Relaxed structures from a DFT study of Na on Li's site in LiNbO3 (R3c)

They can include metastable forms and reference structures, such as a clean host or a free molecule. Learned potentials proposed many of the starting structures, and made any amorphous part.

A periodic cell (15 Li, 1 Na, 16 Nb and 48 O atoms, charge +2), relaxed in DD-RSH-CAM:
80
Lattice="-5.1376 -8.8986 0 -10.2753 0 0 -5.1376 -2.9662 -9.2559" pbc="T T T"
Li -12.81 -7.413 -9.246
Li -7.676 -7.325 -9.238
Nb -17.828 -10.323 -8.72
Nb -15.424 -5.968 -8.516
Nb -10.324 -5.921 -8.521
Nb -12.885 -10.398 -8.441
O -9.66 -10.275 -8.247
O -17.424 -8.858 -7.667
O -11.939 -6.16 -7.651
O -14.862 -4.379 -7.676
O -9.726 -4.352 -7.678
O -14.507 -10.603 -7.629
O -12.313 -8.852 -7.595
O -14.433 -7.227 -7.607
O -9.285 -7.16 -7.622
O -6.779 -6.176 -7.647
O -11.973 -2.699 -7.627
O -6.789 -2.812 -7.55
Li -10.337 -8.82 -6.986
Li -7.817 -4.506 -6.984
Li -12.917 -4.406 -7.014
Li -15.456 -8.878 -6.894
Nb -12.873 -7.417 -6.199
Nb -7.723 -7.426 -6.218
Nb -5.241 -3.077 -6.189
Nb -10.272 -2.962 -6.202
O -10.867 -10.366 -5.402
O -8.736 -8.732 -5.377
O -11.308 -4.288 -5.355
O -13.829 -3.188 -5.442
O -16.029 -10.348 -5.327
O -13.877 -8.686 -5.283
O -16.38 -7.658 -5.33
O -11.235 -7.64 -5.347
O -13.5 -5.894 -5.307
O -8.31 -5.901 -5.301
O -8.698 -3.221 -5.312
O -6.141 -4.332 -5.244
Li -15.402 -6.006 -4.673
Li -10.263 -5.986 -4.674
Li -12.87 -1.516 -4.712
Li -7.705 -1.488 -4.641
Nb -10.281 -8.922 -3.958
Nb -12.757 -4.465 -3.987
Nb -15.435 -8.905 -3.89
Nb -7.69 -4.517 -3.85
O -11.904 -9.181 -3.114
O -12.274 -2.919 -3.101
O -6.77 -9.13 -3.014
O -9.683 -7.4 -3.045
O -11.82 -5.714 -3.027
O -9.338 -4.693 -2.975
O -4.201 -4.626 -3.036
O -7.102 -2.951 -3.033
O -9.304 -1.281 -2.981
O -4.14 -1.288 -3.021
O -14.878 -7.375 -2.928
O -6.729 -5.769 -2.9
Li -7.796 -7.499 -2.452
Li -12.831 -7.476 -2.447
Li -10.304 -2.941 -2.317
Li -5.155 -2.892 -2.318
Nb -4.923 -5.744 -1.679
Nb -10.162 -5.923 -1.612
Nb -7.673 -1.51 -1.627
Nb -2.6 -1.532 -1.639
O -13.598 -6.001 -0.863
O -13.297 -8.795 -0.84
O -11.297 -1.989 -0.795
O -8.09 -8.816 -0.706
O -11.195 -7.257 -0.67
O -8.542 -6.228 -0.735
O -5.746 -4.393 -0.71
O -8.716 -2.715 -0.671
O -3.632 -2.742 -0.71
O -6.065 -1.713 -0.73
O -10.811 -4.517 -0.643
Na -10.253 -0.193 -0.359
O -5.497 -7.053 -0.02
Li -5.072 -0.079 -0.046

A periodic cell (15 Li, 1 Na, 16 Nb and 48 O atoms), relaxed in DD-RSH-CAM:
80
Lattice="-5.1376 -8.8986 0 -10.2753 0 0 -5.1376 -2.9662 -9.2559" pbc="T T T"
Nb -17.949 -10.374 -8.535
Nb -12.86 -10.357 -8.535
Nb -15.421 -5.958 -8.536
Nb -10.271 -5.931 -8.529
O -14.48 -10.601 -7.659
O -9.292 -10.612 -7.656
O -17.346 -8.856 -7.656
O -14.409 -7.242 -7.655
O -9.272 -7.229 -7.653
O -11.899 -6.162 -7.659
O -14.818 -4.441 -7.655
O -9.656 -4.414 -7.653
O -6.714 -2.742 -7.653
O -12.226 -8.855 -7.644
O -6.766 -6.17 -7.649
O -11.828 -2.776 -7.645
Li -15.41 -8.897 -6.957
Li -10.267 -8.915 -6.992
Li -12.854 -4.458 -6.97
Li -7.698 -4.443 -6.971
Nb -12.842 -7.419 -6.219
Nb -7.702 -7.412 -6.22
Nb -10.279 -2.961 -6.218
Nb -5.138 -2.963 -6.234
O -10.876 -10.339 -5.363
O -13.467 -5.9 -5.353
O -6.158 -4.246 -5.364
O -13.798 -3.207 -5.356
O -16.028 -10.348 -5.335
O -13.849 -8.706 -5.335
O -8.704 -8.71 -5.347
O -16.363 -7.639 -5.328
O -11.221 -7.633 -5.333
O -8.326 -5.894 -5.345
O -11.284 -4.263 -5.343
O -8.657 -3.183 -5.342
Li -12.817 -10.37 -4.663
Li -10.271 -5.93 -4.651
Li -5.152 -5.914 -4.659
Li -12.845 -1.502 -4.662
Nb -15.41 -8.898 -3.897
Nb -10.261 -8.893 -3.925
Nb -12.844 -4.46 -3.923
Nb -7.713 -4.439 -3.925
O -11.882 -9.144 -3.069
O -6.699 -5.721 -3.063
O -12.249 -2.941 -3.062
O -6.749 -9.135 -3.009
O -14.805 -7.392 -3.002
O -9.648 -7.385 -3.028
O -11.847 -5.749 -3.031
O -9.332 -4.669 -3.037
O -4.203 -4.681 -3.043
O -7.083 -2.924 -3.036
O -9.273 -1.281 -3.002
O -4.128 -1.301 -3.037
Li -12.839 -7.451 -2.328
Li -7.678 -7.405 -2.323
Li -10.303 -2.952 -2.328
Li -5.136 -2.975 -2.339
Nb -10.275 -5.93 -1.595
Nb -5.145 -5.888 -1.612
Nb -7.667 -1.496 -1.61
Nb -2.604 -1.508 -1.609
O -13.311 -8.834 -0.764
O -6.241 -7.112 -0.764
O -11.278 -1.847 -0.755
O -8.304 -8.881 -0.706
O -11.262 -7.216 -0.704
O -13.823 -6.164 -0.694
O -8.671 -6.139 -0.696
O -10.896 -4.433 -0.705
O -5.762 -4.382 -0.726
O -3.602 -2.798 -0.724
O -8.707 -2.746 -0.702
O -6.057 -1.718 -0.716
Na -15.411 -8.899 -0.154
Li -12.846 -4.442 -0.019
Li -7.698 -4.437 -0.016
Li -5.133 -0.01 -0.02

A periodic cell (15 Li, 1 Na, 16 Nb and 48 O atoms, charge +1, net moment 1 μB), relaxed in DD-RSH-CAM:
80
Lattice="-5.1376 -8.8986 0 -10.2753 0 0 -5.1376 -2.9662 -9.2559" pbc="T T T"
Li -12.801 -7.402 -9.251
Li -10.257 -2.983 -9.244
Nb -15.512 -6.174 -8.704
Nb -17.945 -10.384 -8.537
Nb -12.853 -10.352 -8.522
Nb -10.27 -5.915 -8.528
O -9.294 -10.693 -7.65
O -14.474 -10.604 -7.652
O -17.371 -8.86 -7.66
O -14.42 -7.237 -7.666
O -9.255 -7.219 -7.663
O -11.895 -6.169 -7.652
O -9.652 -4.406 -7.65
O -12.233 -8.843 -7.639
O -6.745 -6.152 -7.645
O -14.723 -4.49 -7.588
O -11.814 -2.778 -7.648
O -6.687 -2.731 -7.647
Li -10.285 -8.837 -6.963
Li -7.672 -4.428 -6.983
Li -15.411 -8.924 -6.905
Li -12.773 -4.462 -6.935
Nb -12.842 -7.403 -6.212
Nb -7.716 -7.411 -6.215
Nb -10.269 -2.955 -6.217
Nb -5.143 -2.897 -6.188
O -13.476 -5.873 -5.363
O -6.133 -4.241 -5.384
O -16.019 -10.341 -5.338
O -10.918 -10.299 -5.33
O -13.859 -8.688 -5.338
O -8.726 -8.704 -5.349
O -16.373 -7.649 -5.333
O -11.226 -7.618 -5.327
O -8.322 -5.888 -5.345
O -11.29 -4.251 -5.348
O -13.81 -3.167 -5.315
O -8.646 -3.182 -5.338
Li -10.283 -5.901 -4.715
Li -5.16 -5.913 -4.663
Li -17.96 -10.383 -4.644
Li -12.871 -10.354 -4.634
Nb -15.412 -8.885 -3.9
Nb -10.284 -8.906 -3.922
Nb -12.844 -4.45 -3.91
Nb -7.721 -4.433 -3.925
O -6.688 -5.713 -3.072
O -11.882 -9.119 -3.037
O -6.751 -9.138 -3.009
O -14.815 -7.383 -3.002
O -9.625 -7.371 -3.023
O -11.844 -5.75 -3.042
O -9.327 -4.661 -3.029
O -4.195 -4.674 -3.027
O -12.245 -2.93 -3.05
O -7.086 -2.917 -3.037
O -9.261 -1.274 -3.015
O -4.143 -1.283 -3.028
Li -10.3 -2.926 -2.446
Li -12.879 -7.442 -2.325
Li -7.631 -7.418 -2.34
Li -5.138 -2.971 -2.314
Nb -10.246 -6.029 -1.671
Nb -5.153 -5.877 -1.614
Nb -7.676 -1.51 -1.606
Nb -2.61 -1.499 -1.606
O -6.276 -7.096 -0.77
O -13.322 -8.85 -0.749
O -8.297 -8.877 -0.696
O -11.264 -7.226 -0.715
O -13.842 -6.195 -0.687
O -8.704 -6.124 -0.685
O -10.961 -4.469 -0.725
O -5.758 -4.376 -0.72
O -3.607 -2.794 -0.726
O -8.738 -2.743 -0.686
O -11.271 -1.838 -0.743
O -6.067 -1.722 -0.707
Na -15.437 -8.877 -0.202
Li -2.697 -4.504 -0.033

A periodic cell (15 Li, 1 Na, 16 Nb and 48 O atoms, charge -1, net moment 1 μB), relaxed in DD-RSH-CAM:
80
Lattice="-5.1376 -8.8986 0 -10.2753 0 0 -5.1376 -2.9662 -9.2559" pbc="T T T"
Nb -12.849 -10.39 -8.582
Nb -10.262 -5.968 -8.574
Nb -17.95 -10.366 -8.536
Nb -15.418 -5.955 -8.539
O -9.298 -10.609 -7.661
O -14.421 -7.24 -7.657
O -9.262 -7.244 -7.653
O -6.768 -6.168 -7.651
O -14.812 -4.44 -7.658
O -6.704 -2.758 -7.65
O -14.492 -10.604 -7.641
O -17.338 -8.859 -7.648
O -12.274 -8.87 -7.589
O -11.906 -6.158 -7.641
O -9.694 -4.428 -7.616
O -11.844 -2.776 -7.648
Li -10.28 -8.917 -6.983
Li -12.838 -4.46 -6.969
Li -7.716 -4.447 -6.988
Li -15.391 -8.908 -6.949
Nb -12.805 -7.418 -6.264
Nb -10.243 -2.957 -6.269
Nb -7.708 -7.411 -6.222
Nb -5.148 -2.965 -6.24
O -10.881 -10.34 -5.365
O -6.154 -4.256 -5.36
O -13.806 -3.198 -5.365
O -16.026 -10.341 -5.319
O -8.704 -8.718 -5.346
O -13.863 -8.649 -5.283
O -16.376 -7.629 -5.328
O -11.204 -7.632 -5.333
O -13.469 -5.889 -5.338
O -8.333 -5.895 -5.347
O -11.294 -4.217 -5.305
O -8.641 -3.182 -5.342
Li -12.823 -10.35 -4.672
Li -15.411 -5.926 -4.662
Li -10.276 -5.908 -4.664
Li -12.829 -1.518 -4.661
Nb -12.829 -4.492 -3.972
Nb -15.397 -8.934 -3.943
Nb -10.26 -8.885 -3.925
Nb -7.715 -4.436 -3.925
O -11.885 -9.14 -3.069
O -6.707 -5.722 -3.065
O -6.757 -9.134 -2.985
O -9.64 -7.388 -3.024
O -11.839 -5.762 -3.033
O -9.333 -4.667 -3.038
O -4.205 -4.676 -3.03
O -12.29 -2.946 -3.026
O -7.073 -2.929 -3.035
O -9.263 -1.298 -3.003
O -4.144 -1.3 -3.039
O -14.852 -7.409 -2.944
Li -12.855 -7.457 -2.339
Li -7.658 -7.41 -2.322
Li -10.318 -2.961 -2.342
Li -5.118 -2.979 -2.328
Nb -5.099 -5.892 -1.659
Nb -2.571 -1.5 -1.656
Nb -10.284 -5.931 -1.604
Nb -7.67 -1.504 -1.614
O -13.318 -8.839 -0.765
O -11.259 -1.848 -0.755
O -8.304 -8.875 -0.691
O -11.262 -7.225 -0.705
O -6.261 -7.053 -0.708
O -13.802 -6.164 -0.694
O -8.689 -6.131 -0.698
O -10.905 -4.434 -0.711
O -5.755 -4.371 -0.705
O -8.702 -2.757 -0.7
O -3.606 -2.751 -0.682
O -6.063 -1.708 -0.721
Na -15.418 -8.875 -0.189
Li -7.678 -4.456 -0.018
Li -2.576 -4.426 -0.027
Li -5.115 -0.02 -0.018

A periodic cell (16 Li, 16 Nb and 48 O atoms), relaxed in DD-RSH-CAM:
80
Lattice="-5.1376 -8.8986 0 -10.2753 0 0 -5.1376 -2.9662 -9.2559" pbc="T T T"
Nb -17.979 -10.376 -8.56
Nb -12.845 -10.377 -8.561
Nb -15.411 -5.927 -8.551
Nb -10.268 -5.928 -8.554
O -14.464 -10.623 -7.686
O -9.326 -10.62 -7.682
O -17.369 -8.866 -7.674
O -12.239 -8.863 -7.678
O -14.41 -7.224 -7.676
O -9.265 -7.222 -7.68
O -11.898 -6.176 -7.686
O -6.762 -6.171 -7.682
O -14.801 -4.421 -7.667
O -9.667 -4.417 -7.674
O -11.829 -2.77 -7.692
O -6.697 -2.765 -7.685
Li -15.407 -8.897 -6.972
Li -10.27 -8.893 -6.956
Li -12.817 -4.452 -6.963
Li -7.705 -4.455 -6.953
Nb -12.846 -7.407 -6.244
Nb -7.706 -7.414 -6.241
Nb -10.279 -2.957 -6.244
Nb -5.138 -2.955 -6.245
O -16.025 -10.343 -5.37
O -10.889 -10.341 -5.368
O -13.863 -8.702 -5.37
O -8.724 -8.702 -5.367
O -16.369 -7.642 -5.355
O -11.231 -7.646 -5.359
O -13.461 -5.893 -5.371
O -8.323 -5.895 -5.368
O -11.306 -4.248 -5.385
O -6.165 -4.248 -5.377
O -13.806 -3.189 -5.353
O -8.667 -3.195 -5.358
Li -15.41 -5.918 -4.659
Li -12.843 -10.372 -4.635
Li -7.706 -10.37 -4.639
Li -10.269 -5.926 -4.643
Nb -15.404 -8.894 -3.929
Nb -10.276 -8.895 -3.926
Nb -12.84 -4.442 -3.934
Nb -7.707 -4.441 -3.934
O -11.898 -9.138 -3.052
O -6.758 -9.14 -3.054
O -11.834 -5.733 -3.059
O -6.7 -5.733 -3.057
O -9.329 -4.689 -3.054
O -4.192 -4.697 -3.057
O -9.265 -1.288 -3.053
O -4.13 -1.291 -3.053
O -14.806 -7.386 -3.043
O -9.67 -7.38 -3.049
O -12.238 -2.932 -3.049
O -7.099 -2.931 -3.045
Li -12.842 -7.423 -2.324
Li -7.681 -7.407 -2.335
Li -10.269 -2.961 -2.323
Li -5.123 -2.96 -2.336
Nb -10.279 -5.921 -1.617
Nb -5.14 -5.922 -1.618
Nb -7.707 -1.479 -1.611
Nb -2.569 -1.476 -1.617
O -6.163 -7.214 -0.752
O -13.464 -8.86 -0.741
O -8.317 -8.858 -0.743
O -11.299 -7.214 -0.748
O -13.8 -6.163 -0.729
O -8.666 -6.157 -0.729
O -10.89 -4.408 -0.742
O -5.748 -4.407 -0.739
O -8.726 -2.769 -0.739
O -3.588 -2.768 -0.744
O -11.229 -1.713 -0.73
O -6.095 -1.709 -0.727
Li -15.412 -8.878 -0.047
Li -10.285 -8.887 -0.006
Li -7.698 -4.445 -0.012
Li -2.565 -4.438 -0.007

A periodic cell (15 Li, 1 Na, 16 Nb and 48 O atoms, charge +4), relaxed in HSE06:
80
Lattice="-5.1376 -8.8986 0 -10.2753 0 0 -5.1376 -2.9662 -9.2559" pbc="T T T"
Li -12.846 -7.477 -9.179
Li -7.699 -7.286 -9.214
Li -10.61 -2.989 -9.21
Na -5.434 -3.024 -9.141
Nb -18.034 -10.276 -8.49
Nb -15.427 -5.973 -8.505
Nb -10.321 -5.917 -8.51
Nb -13.07 -10.37 -8.375
O -9.405 -10.583 -7.667
O -12.205 -8.869 -7.706
O -9.674 -4.317 -7.667
O -11.962 -2.784 -7.729
O -14.683 -10.511 -7.553
O -17.362 -8.825 -7.589
O -14.399 -7.258 -7.631
O -9.29 -7.158 -7.616
O -6.786 -6.164 -7.608
O -11.938 -6.133 -7.628
O -14.867 -4.444 -7.588
O -6.858 -2.715 -7.482
Li -12.934 -4.411 -7.082
Li -15.46 -8.792 -6.966
Li -10.323 -8.89 -6.947
Li -7.674 -4.467 -6.919
Nb -12.854 -7.403 -6.193
Nb -7.716 -7.427 -6.188
Nb -10.249 -3.061 -6.248
Nb -5.164 -2.95 -6.163
O -13.879 -8.74 -5.351
O -11.294 -4.351 -5.355
O -16.157 -10.399 -5.325
O -10.902 -10.327 -5.299
O -8.727 -8.715 -5.343
O -16.342 -7.626 -5.304
O -11.217 -7.635 -5.332
O -13.508 -5.934 -5.255
O -8.329 -5.884 -5.256
O -6.176 -4.271 -5.283
O -13.793 -3.198 -5.335
O -8.725 -3.21 -5.278
Li -15.426 -5.91 -5.174
Li -12.823 -10.368 -4.712
Li -10.257 -6.01 -4.578
Li -2.697 -1.504 -4.641
Nb -15.501 -9.136 -4.084
Nb -12.693 -4.413 -3.996
Nb -10.287 -8.881 -3.912
Nb -7.692 -4.608 -3.865
O -11.91 -9.161 -3.051
O -9.271 -1.376 -3.103
O -6.746 -9.089 -3.043
O -9.683 -7.351 -3.016
O -11.83 -5.71 -2.999
O -9.289 -4.684 -2.955
O -4.197 -4.496 -3.001
O -7.026 -2.978 -2.995
O -12.221 -2.904 -3.048
O -4.086 -1.24 -3.007
O -6.668 -5.851 -2.862
O -14.605 -7.464 -2.848
Li -7.796 -7.486 -2.389
Li -12.571 -7.446 -2.409
Li -5.071 -2.745 -2.325
Li -10.315 -3.016 -2.222
Nb -4.947 -5.575 -1.768
Nb -7.688 -1.68 -1.775
O -14.862 -8.134 -1.616
Nb -2.554 -1.461 -1.61
Nb -10.269 -5.966 -1.535
O -13.664 -8.602 -1.046
O -11.257 -1.918 -0.755
O -7.903 -8.699 -0.689
O -11.351 -7.255 -0.714
O -8.619 -6.205 -0.661
O -5.803 -4.374 -0.671
O -8.749 -2.732 -0.706
O -3.669 -2.663 -0.716
O -6.188 -1.64 -0.694
O -13.827 -5.993 -0.643
O -10.895 -4.473 -0.649

A periodic cell (15 Li, 1 Na, 16 Nb and 48 O atoms, charge +4), relaxed in DD-RSH-CAM:
80
Lattice="-5.1376 -8.8986 0 -10.2753 0 0 -5.1376 -2.9662 -9.2559" pbc="T T T"
Li -12.854 -7.485 -9.18
Li -7.692 -7.279 -9.219
Li -10.646 -2.992 -9.225
Na -5.409 -3.051 -9.142
Nb -18.034 -10.271 -8.489
Nb -15.429 -5.977 -8.508
Nb -10.324 -5.921 -8.514
Nb -13.071 -10.382 -8.375
O -9.392 -10.593 -7.668
O -12.235 -8.882 -7.705
O -9.709 -4.322 -7.662
O -11.959 -2.764 -7.731
O -17.377 -8.829 -7.578
O -14.395 -7.243 -7.631
O -9.285 -7.132 -7.612
O -11.928 -6.154 -7.629
O -6.775 -6.183 -7.613
O -14.882 -4.452 -7.59
O -14.664 -10.529 -7.541
O -6.842 -2.712 -7.498
Li -12.94 -4.408 -7.096
Li -10.331 -8.892 -6.951
Li -15.456 -8.79 -6.974
Li -7.667 -4.468 -6.933
Nb -12.858 -7.399 -6.192
Nb -7.712 -7.428 -6.192
Nb -10.241 -3.061 -6.248
Nb -5.166 -2.954 -6.167
O -11.301 -4.329 -5.35
O -16.134 -10.4 -5.313
O -10.885 -10.339 -5.297
O -13.891 -8.714 -5.344
O -8.733 -8.692 -5.34
O -11.235 -7.655 -5.334
O -16.353 -7.633 -5.303
O -13.495 -5.933 -5.262
O -6.175 -4.258 -5.281
O -13.805 -3.21 -5.337
O -8.731 -3.223 -5.288
Li -15.421 -5.906 -5.154
O -8.301 -5.889 -5.248
Li -12.819 -10.362 -4.721
Li -2.706 -1.508 -4.651
Li -10.255 -6.023 -4.586
Nb -15.499 -9.132 -4.086
Nb -12.687 -4.408 -3.997
Nb -10.291 -8.885 -3.918
Nb -7.687 -4.611 -3.866
O -12.235 -2.906 -3.052
O -9.268 -1.35 -3.1
O -11.895 -9.172 -3.046
O -6.726 -9.097 -3.034
O -9.705 -7.359 -3.019
O -11.826 -5.694 -3.002
O -9.266 -4.709 -2.952
O -4.181 -4.507 -2.998
O -7.049 -2.977 -2.989
O -4.081 -1.225 -3.013
O -6.65 -5.827 -2.873
O -14.608 -7.474 -2.792
Li -12.564 -7.456 -2.412
Li -7.804 -7.492 -2.406
Li -5.067 -2.731 -2.342
Li -10.319 -3.008 -2.219
Nb -4.931 -5.568 -1.765
Nb -7.693 -1.676 -1.781
O -14.837 -8.132 -1.58
Nb -2.556 -1.459 -1.609
Nb -10.271 -5.966 -1.542
O -13.652 -8.587 -1.04
O -7.907 -8.71 -0.691
O -11.361 -7.238 -0.719
O -8.639 -6.232 -0.66
O -10.865 -4.476 -0.652
O -5.783 -4.375 -0.671
O -8.768 -2.7 -0.711
O -3.683 -2.637 -0.718
O -11.283 -1.929 -0.744
O -6.213 -1.649 -0.69
O -13.83 -5.981 -0.634

A periodic cell (15 Li, 1 Na, 16 Nb and 48 O atoms, charge +2), relaxed in r2SCAN:
80
Lattice="-5.1376 -8.8986 0 -10.2753 0 0 -5.1376 -2.9662 -9.2559" pbc="T T T"
Li -12.825 -7.412 -9.211
Li -7.686 -7.337 -9.199
Nb -17.832 -10.342 -8.708
Nb -12.887 -10.369 -8.458
Nb -15.418 -5.978 -8.519
Nb -10.331 -5.921 -8.526
O -9.665 -10.267 -8.198
O -17.343 -8.84 -7.667
O -12.002 -6.098 -7.655
O -14.778 -4.357 -7.705
O -9.647 -4.332 -7.692
O -14.55 -10.547 -7.629
O -12.231 -8.808 -7.605
O -14.454 -7.326 -7.624
O -9.309 -7.243 -7.635
O -6.827 -6.123 -7.644
O -6.779 -2.87 -7.609
O -11.955 -2.775 -7.624
Li -7.8 -4.494 -6.959
Li -12.908 -4.404 -6.983
Li -15.458 -8.886 -6.862
Li -10.335 -8.818 -6.943
Nb -12.874 -7.41 -6.203
Nb -7.72 -7.428 -6.223
Nb -5.226 -3.071 -6.221
Nb -10.277 -2.967 -6.208
O -13.771 -3.132 -5.452
O -10.94 -10.337 -5.435
O -8.722 -8.812 -5.399
O -11.181 -7.583 -5.353
O -11.279 -4.368 -5.368
O -16.099 -10.325 -5.338
O -13.855 -8.765 -5.298
O -16.331 -7.603 -5.326
O -13.583 -5.865 -5.323
O -8.375 -5.873 -5.31
O -6.113 -4.392 -5.263
O -8.63 -3.174 -5.316
Li -12.868 -1.513 -4.686
Li -15.406 -5.999 -4.62
Li -10.259 -5.976 -4.635
Li -7.702 -1.492 -4.624
Nb -10.289 -8.923 -3.973
Nb -12.772 -4.467 -3.994
Nb -15.433 -8.91 -3.896
Nb -7.699 -4.514 -3.862
O -11.965 -9.129 -3.127
O -9.614 -7.384 -3.059
O -12.195 -2.894 -3.119
O -7.023 -2.923 -3.057
O -6.818 -9.085 -3.018
O -11.839 -5.792 -3.021
O -9.392 -4.625 -2.999
O -4.237 -4.569 -3.042
O -9.32 -1.357 -2.978
O -4.165 -1.372 -3.045
O -14.813 -7.361 -2.924
O -6.74 -5.839 -2.888
Li -12.836 -7.47 -2.411
Li -7.788 -7.491 -2.408
Li -10.307 -2.958 -2.291
Li -5.16 -2.906 -2.293
Nb -4.96 -5.742 -1.665
Nb -2.621 -1.544 -1.653
Nb -10.177 -5.928 -1.623
Nb -7.671 -1.521 -1.636
O -13.357 -8.774 -0.84
O -13.572 -5.979 -0.837
O -11.269 -1.972 -0.8
O -8.153 -8.787 -0.728
O -11.167 -7.329 -0.688
O -8.49 -6.168 -0.741
O -5.849 -4.354 -0.724
O -8.697 -2.804 -0.685
O -3.626 -2.837 -0.722
O -6.007 -1.65 -0.742
O -10.903 -4.509 -0.642
Na -10.286 -0.188 -0.328
O -5.5 -7.029 -0.006
Li -5.046 -0.064 -0.019
